Relaxed structures: Bi2Sb2Se3Te3

One point defect at a time was put into Bi2Sb2Se3Te3: Se vacancy (site 2 of 3); Sb vacancy (site 2 of 2); O interstitial. The perfect cell has 30 atoms. Its lattice was held, and the atoms relaxed.

A neutral Se vacancy (site 2 of 3) in Bi2Sb2Se3Te3 (Cm), 30-atom cell, relaxed in PBE+D3(BJ) (VASP):
29
Lattice="6.3073 -3.6415 0 6.3073 3.6415 0 -2.1024 1.2138 19.426" pbc="T T T"
Bi 4.208 -2.43 1.716
Bi 2.101 1.222 1.728
Bi 6.3 1.212 1.728
Te 2.098 -1.211 3.58
Te 6.307 -1.211 3.562
Te 4.203 2.426 3.562
Te -0.019 0.011 6.322
Te 4.242 0.02 6.351
Te 8.411 -0.043 6.351
Sb 4.273 -2.467 8.085
Sb 6.264 1.185 8.107
Sb 2.105 1.266 8.107
Se 6.315 -1.203 9.773
Se 4.2 2.416 9.773
Bi 3.934 -0.156 11.593
Bi 0.237 -0.137 11.618
Bi 8.409 0.313 11.593
Se 4.219 -2.436 13.201
Se 2.107 1.247 13.164
Se 6.281 1.193 13.164
Te 2.103 -1.214 15.749
Te 6.307 -1.217 15.767
Te 4.208 2.43 15.767
Sb 0.009 -0.005 17.505
Sb 4.197 -0.007 17.488
Sb 8.412 0.01 17.488
Se 4.203 -2.426 19.293
Se 2.099 1.209 19.298
Se 6.31 1.219 19.298

A neutral Sb vacancy (site 2 of 2) in Bi2Sb2Se3Te3 (Cm), 30-atom cell, spin-polarized, relaxed in PBE+D3(BJ) (VASP):
29
Lattice="6.3073 -3.6415 0 6.3073 3.6415 0 -2.1024 1.2138 19.426" pbc="T T T"
Bi 2.103 1.215 1.801
Bi 6.312 1.211 1.833
Bi 10.511 1.212 1.801
Te 2.114 -1.209 3.679
Te 6.309 -1.226 3.679
Te 4.199 2.431 3.697
Te 4.267 0.032 6.332
Te 8.379 0.018 6.302
Te 6.311 3.572 6.332
Sb 4.21 -2.429 7.903
Sb 2.106 1.21 7.903
Se 2.136 -1.2 9.753
Se 6.312 -1.25 9.753
Se 4.149 2.46 9.756
Bi -0.003 0.02 11.548
Bi 4.186 -0.008 11.548
Bi 8.412 -0.001 11.567
Se 4.207 -2.417 13.175
Se 2.094 1.207 13.175
Se 6.287 1.226 13.185
Te 4.203 2.429 15.743
Te 2.107 -1.214 15.76
Te 6.31 -1.218 15.76
Sb -0.003 0.003 17.493
Sb 4.201 0.001 17.493
Sb 8.41 0 17.517
Se 4.215 -2.408 19.341
Se 2.09 1.195 19.341
Se 6.318 1.207 19.344

A neutral O interstitial in Bi2Sb2Se3Te3 (Cm), 30-atom cell, relaxed in PBE+D3(BJ) (VASP):
31
Lattice="6.3073 -3.6415 0 6.3073 3.6415 0 -2.1024 1.2138 19.426" pbc="T T T"
Bi 6.396 1.163 1.573
Bi 4.252 -2.439 1.669
Bi 2.136 1.179 1.669
Te 4.328 2.357 3.407
Te 6.351 -1.196 3.488
Te 8.416 2.381 3.488
Te 8.807 -0.229 6.046
Te 3.982 0.025 6.28
Te -0.133 0.18 6.28
O 7.129 0.74 6.307
Sb 6.067 1.352 7.946
Sb 4.134 -2.346 8.051
Sb 1.997 1.235 8.051
Se 6.215 -1.122 9.779
Se 4.064 2.509 9.848
Se 8.284 2.462 9.779
Bi -0.112 0.065 11.65
Bi 4.093 0.064 11.65
Bi 8.283 0.073 11.674
Se 4.116 -2.37 13.203
Se 2.009 1.262 13.203
Se 6.19 1.282 13.223
Te 6.321 -1.22 15.726
Te 4.22 2.419 15.716
Te 8.423 2.419 15.726
Sb 0.025 -0.011 17.446
Sb 4.227 -0.017 17.446
Sb 8.442 -0.019 17.451
Se 4.232 -2.423 19.226
Se 2.112 1.188 19.226
Se 6.369 1.178 19.217
